Orthorhombic SrCdNi4O8 from first principles

The starting structure is that of BaCaGa4O8 (Imm2), with Ga replaced by Ni, Ba replaced by Sr, and Ca replaced by Cd.

VASP relaxed the atoms and the lattice in PBE+U, with PBE PAW potentials (O, Ni_pv, Sr_sv, Cd), a 520 eV cutoff, Gaussian smearing of 0.05 eV, U = 6.2 eV on Ni d and 5×3×3 k-points along the computed cell's own vectors. r2SCAN was run once at that geometry, with no U, from the same starting spins. The spins are collinear and spin–orbit coupling is left out, so no moment has an orbital part. An atom's moment is the part within a sphere round it, so the atoms' moments needn't add up to the cell's. In a test, such moments on V to Ni lay typically 0.2 to 0.4 μB from measured ordered moments. In a test, a search of spin orders like the one below ended with antiparallel spins for three in four known antiferromagnets, and with parallel ones for seven in eight ferromagnets.

Computing times, on virtual CPUs of a shared server
Method | k-points | Work | Runs | Total CPU time
PBE+U (VASP) | 5×3×3 | 1 cell of 28 atoms, relaxed | 18 | 13 h
r2SCAN (VASP) | 5×3×3 | 1 cell of 28 atoms, fixed geometry | 1 | 67 min
A total includes any relaxation, mostly from another method's geometry, and further runs for band edges, spin states, other properties or references, whose cells and meshes can differ.

The PBE+U formation energy is against the pure elements, each relaxed by the same method but with no U on Ni. It includes the fitted corrections of Wang et al. (2021) that the Materials Project uses: −0.687 eV for each O and −2.541 eV for each Ni. In a test on known compounds, such values lay typically 0.05 eV per atom from measured enthalpies, and over 0.18 in one case of ten. It doesn't show whether the crystal is stable against other compounds.

The crystal is orthorhombic (Imm2). Its 28-atom cell in POSCAR format:
SrCdNi4O8
1.0
0 0 -5.1132
8.0326 0 0
0 -9.0497 0
O Ni Sr Cd
16 8 2 2
Direct
0.9012 0.2884 0.8418
0.4012 0.2116 0.6582
0.9274 0.3248 0.5
0.4274 0.1752 0
0.4012 0.7884 0.6582
0.9012 0.7116 0.8418
0.9086 0 0.6757
0.9086 0 0.3243
0.4012 0.7884 0.3418
0.9012 0.7116 0.1582
0.4274 0.8248 0
0.9274 0.6752 0.5
0.9012 0.2884 0.1582
0.4012 0.2116 0.3418
0.4086 0.5 0.1757
0.4086 0.5 0.8243
0.0391 0.2128 0.3355
0.0391 0.2128 0.6645
0.5391 0.2872 0.1645
0.5391 0.2872 0.8355
0.5391 0.7128 0.8355
0.5391 0.7128 0.1645
0.0391 0.7872 0.6645
0.0391 0.7872 0.3355
0.9869 0 0
0.4869 0.5 0.5
0.5603 0 0.5
0.0603 0.5 0

Spin moments in μB, in the same order of atoms:
PBE+U: 0.02 −0.02 0.00 0.00 0.02 −0.02 0.00 0.00 −0.02 0.02 0.00 0.00 −0.02 0.02 0.00 0.00 1.99 −1.99 −1.99 1.99 −1.99 1.99 1.99 −1.99 0.00 0.00 0.00 0.00
r2SCAN: 0.02 −0.02 0.00 0.00 0.02 −0.02 0.00 0.00 −0.02 0.02 0.00 0.00 −0.02 0.02 0.00 0.00 1.73 −1.73 −1.73 1.73 −1.73 1.73 1.73 −1.73 0.00 0.00 0.00 0.00

Net spin moment of the 28-atom cell: PBE+U gives 0.00 μB, r2SCAN gives 0.00 μB
Formation energy: PBE+U gives −1.211 eV/atom
Volume: PBE+U gives 13.27 Å³ per atom

In PBE+U the state given has antiparallel spins that cancel, and a gap at the computed k-points. Its spins started with sizes of 1 μB on Ni. The cell was doubled to hold this order. The crystal was first relaxed from a start with parallel spins, and two other patterns of signs were then tried at that geometry. The lower lay 162 meV per atom of Ni below the first state, so it was relaxed in its turn and is the one given. The first had parallel spins, with a net moment of 24.00 μB for this cell. An order that wasn't tried may lie lower. The relaxation kept the symmetry of the atoms and their starting spins. Any distortions of under 0.02 Å were then averaged out.